Relaxed structures: In3Al5P6Sb2

One point defect at a time was put into In3Al5P6Sb2: Sb-on-In antisite (site 3 of 3); Sb vacancy (next to 4 Al); Cu interstitial. The perfect cell has 48 atoms. Its lattice was held, and the atoms relaxed.

A neutral Sb-on-In antisite (site 3 of 3) in In3Al5P6Sb2 (Cm), 48-atom cell, relaxed in r2SCAN:
48
Lattice="-6.1362 -3.5427 0 0 -7.0854 0 2.0454 1.1809 27.0097" pbc="T T T"
Al -4.08 -7.089 0.085
Al 0.002 -7.074 0.085
Al -2.05 -3.546 0.083
P -4.095 -4.726 0.754
P 0.002 -4.714 0.756
P -2.036 -1.184 0.756
Al -4.093 -4.725 3.122
Al 0.002 -4.718 3.124
Al -2.039 -1.183 3.124
P -2.044 -5.903 3.796
P -4.089 -2.361 3.796
P 0.003 -2.36 3.809
In -2.044 -5.903 6.351
In -4.089 -2.362 6.351
In 0.003 -2.36 6.361
P -4.087 -7.088 7.246
P 0 -7.081 7.246
P -2.043 -3.542 7.245
In -4.089 -7.098 9.756
In -0.009 -7.078 9.757
In -2.037 -3.538 9.756
Sb -4.092 -4.725 11.03
Sb 0 -4.722 11.066
Sb -2.044 -1.182 11.066
Al -4.093 -4.725 13.65
Al -0.002 -4.724 13.695
Al -2.047 -1.182 13.695
Sb -2.06 -5.898 14.701
Sb -4.093 -2.377 14.701
Sb 0.01 -2.356 14.702
Al -2.066 -5.896 17.356
Al -4.094 -2.384 17.356
Al 0.015 -2.353 17.357
P -4.094 -7.122 18.024
P -0.034 -7.069 18.024
P -2.018 -3.527 18.025
Al -4.095 -7.088 20.393
Al -0.005 -7.087 20.393
Al -2.049 -3.545 20.394
P -4.096 -4.726 20.811
P -0.004 -4.726 21.149
P -2.049 -1.183 21.149
Sb -4.086 -4.721 23.698
In 0.001 -4.723 23.72
In -2.044 -1.18 23.72
P -4.09 -9.398 24.744
P -2.002 -5.928 24.744
P -0.036 -2.383 24.74

A neutral Sb-on-In antisite (site 3 of 3) in In3Al5P6Sb2 (Cm), 48-atom cell, relaxed in PBEsol (doubtful: it relaxed to a cell whose proportions differ from the given one's by over 8%):
48
Lattice="-6.1109 -3.5281 0 0 -7.0562 0 2.0367 1.1762 26.922" pbc="T T T"
Al -4.066 -7.059 0.082
Al 0.001 -7.048 0.082
Al -2.04 -3.53 0.08
P -4.077 -4.706 0.736
P 0.002 -4.696 0.739
P -2.029 -1.178 0.739
Al -4.077 -4.706 3.101
Al 0.001 -4.698 3.104
Al -2.031 -1.178 3.104
P -2.037 -5.879 3.769
P -4.073 -2.352 3.769
P 0.002 -2.351 3.783
In -2.036 -5.878 6.309
In -4.071 -2.353 6.309
In 0.004 -2.35 6.321
P -4.069 -7.059 7.207
P 0 -7.051 7.207
P -2.034 -3.527 7.207
In -4.07 -7.073 9.704
In -0.011 -7.047 9.703
In -2.025 -3.523 9.703
Sb -4.074 -4.706 10.987
Sb 0.001 -4.703 11.035
Sb -2.034 -1.178 11.035
Al -4.076 -4.705 13.605
Al -0.002 -4.704 13.663
Al -2.038 -1.177 13.663
Sb -2.055 -5.871 14.677
Sb -4.076 -2.371 14.677
Sb 0.014 -2.344 14.678
Al -2.063 -5.868 17.33
Al -4.077 -2.38 17.33
Al 0.02 -2.34 17.332
P -4.077 -7.095 17.984
P -0.036 -7.038 17.984
P -2.008 -3.511 17.985
Al -4.078 -7.07 20.351
Al -0.015 -7.051 20.351
Al -2.031 -3.524 20.351
P -4.079 -4.706 20.737
P -2.041 -8.234 21.095
P -0.004 -4.706 21.095
Sb -4.07 -4.701 23.588
In 0 -4.703 23.653
In -2.037 -1.175 23.653
P -0.03 -2.369 24.65
P -4.074 -9.367 24.653
P -2.002 -5.9 24.653

A neutral Sb vacancy (next to 4 Al) in In3Al5P6Sb2 (Cm), 48-atom cell, relaxed in r2SCAN:
47
Lattice="-6.1362 -3.5427 0 0 -7.0854 0 2.0454 1.1809 27.0097" pbc="T T T"
P -4.09 -4.764 0.661
P 0.001 -4.765 0.654
P -2.047 -1.221 0.658
Al -4.09 -4.738 3.037
Al 0.001 -4.738 3.031
Al -2.047 -1.195 3.033
P -2.041 -5.914 3.741
P -4.091 -2.371 3.747
P -0.004 -2.372 3.74
In -4.091 -9.423 6.317
In -2.039 -5.866 6.307
In -0.007 -2.324 6.307
P -0.001 -7.053 7.247
P -4.091 -7.038 7.206
P -2.045 -3.51 7.248
In -4.091 -6.878 9.725
In -2.188 -3.51 9.782
In 0.142 0.033 9.781
Sb -2.056 -8.159 11.086
Sb 0.01 -4.617 11.086
Sb -4.092 -4.657 11.42
Al -2.609 -8.139 13.758
Al 0.565 -4.598 13.759
Sb -1.946 -5.624 14.65
Sb -0.099 -2.082 14.65
Al -4.091 -3.767 14.848
Al -2.009 -6.029 17.324
Al -4.091 -2.62 17.26
Al -0.036 -2.487 17.324
P -4.091 -7.265 17.919
P -2.028 -3.693 18.085
P -0.017 -0.15 18.085
Al -4.09 -7.228 20.342
Al -2.041 -3.664 20.442
Al -0.004 -0.121 20.442
P -4.091 -4.861 21.1
P 0.012 -4.839 21.121
P -2.056 -1.297 21.122
In -4.091 -4.815 23.668
In 0.012 -4.796 23.683
In -2.056 -1.254 23.683
P -2.04 -5.973 24.596
P -4.09 -2.448 24.598
P -0.005 -2.431 24.597
Al -2.045 -5.948 26.953
Al -4.091 -2.411 26.955
Al 0 -2.406 26.954

A neutral Sb vacancy (next to 4 Al) in In3Al5P6Sb2 (Cm), 48-atom cell, relaxed in PBEsol (doubtful: it relaxed to a cell whose proportions differ from the given one's by over 8%):
47
Lattice="-6.1109 -3.5281 0 0 -7.0562 0 2.0367 1.1762 26.922" pbc="T T T"
P -4.075 -4.744 0.67
P 0 -4.744 0.658
P -2.04 -1.215 0.662
Al 0 -4.715 3.04
Al -2.038 -1.186 3.043
Al -4.074 -4.715 3.053
P -2.029 -5.886 3.761
P -4.075 -2.355 3.762
P -0.008 -2.359 3.76
In -4.073 -9.375 6.329
In -2.023 -5.835 6.327
In -0.011 -2.307 6.326
P -4.072 -6.993 7.225
P 0.01 -7.021 7.279
P -2.044 -3.492 7.277
In -4.071 -6.831 9.748
In -2.256 -3.493 9.813
In 0.225 0.034 9.813
Sb -2.015 -8.103 11.074
Sb -0.015 -4.576 11.074
Sb -4.071 -4.655 11.603
Al -2.636 -8.129 13.725
Al 0.603 -4.603 13.723
Sb -1.913 -5.613 14.556
Al -4.076 -3.736 14.638
Sb -0.123 -2.088 14.556
Al -4.074 -2.613 17.113
Al -2.006 -6.013 17.223
Al -0.033 -2.486 17.223
P -4.075 -7.248 17.81
P -2.03 -3.682 17.975
P -0.008 -0.154 17.973
Al -4.076 -7.204 20.237
Al -2.04 -3.649 20.338
Al -0.001 -0.121 20.337
P -4.076 -4.847 21.003
P 0.007 -4.82 21.022
P -2.048 -1.291 21.022
In -4.077 -4.798 23.568
In 0.009 -4.778 23.581
In -2.049 -1.249 23.581
P -2.034 -5.95 24.503
P -4.075 -2.44 24.503
P -0.008 -2.423 24.504
Al -2.038 -5.922 26.866
Al -4.075 -2.4 26.867
Al -0.003 -2.395 26.868
